Relaxed structures: NiO

In NiO, every O atom was replaced by S or Se. Each began in the structure of NiO, and the atoms and the lattice relaxed within its symmetry.

NiSe (P42/mmc), relaxed in PBEsol (VASP):
{"group": "P4_2/mmc", "cell": {"a": 3.503, "c": 5.939}, "sites": [["Ni", "2c", 0, 0.5, 0], ["Se", "2f", 0.5, 0.5, 0.25]]}
